Relaxed structures: Co2B

The amount of P in Co2B was varied, by putting it in place of one B atom in cells of 24 and 12 atoms. In each cell the atoms and the lattice relaxed.

P substituting for B in Co2B (I4/mcm), 12.5% P, spin-polarized, relaxed in r2SCAN:
{"group": "I422", "cell": {"a": 7.017, "c": 8.62}, "sites": [["B", "2a", 0, 0, 0], ["B", "4c", 0, 0.5, 0], ["B", "4d", 0, 0.5, 0.25], ["B", "4e", 0, 0, 0.2393], ["Co", "16k", 0.0812, 0.2496, 0.8761], ["Co", "16k", 0.0817, 0.2566, 0.3711], ["P", "2b", 0, 0, 0.5]]}

P substituting for B in Co2B (I4/mcm), 12.5% P, spin-polarized, relaxed in PBEsol:
{"group": "I422", "cell": {"a": 7.01, "c": 8.411}, "sites": [["B", "2a", 0, 0, 0], ["B", "4c", 0, 0.5, 0], ["B", "4d", 0, 0.5, 0.25], ["B", "4e", 0, 0, 0.2374], ["Co", "16k", 0.0842, 0.2492, 0.8761], ["Co", "16k", 0.0843, 0.2576, 0.3714], ["P", "2b", 0, 0, 0.5]]}

P substituting for B in Co2B (I4/mcm), 25% P, spin-polarized, relaxed in r2SCAN:
{"group": "P422", "cell": {"a": 4.997, "c": 4.357}, "sites": [["B", "1a", 0, 0, 0], ["B", "1c", 0.5, 0.5, 0], ["B", "1d", 0.5, 0.5, 0.5], ["Co", "8p", 0.1744, 0.338, 0.7559], ["P", "1b", 0, 0, 0.5]]}

P substituting for B in Co2B (I4/mcm), 25% P, spin-polarized, relaxed in PBEsol:
{"group": "P422", "cell": {"a": 4.993, "c": 4.252}, "sites": [["B", "1a", 0, 0, 0], ["B", "1c", 0.5, 0.5, 0], ["B", "1d", 0.5, 0.5, 0.5], ["Co", "8p", 0.1719, 0.341, 0.7553], ["P", "1b", 0, 0, 0.5]]}
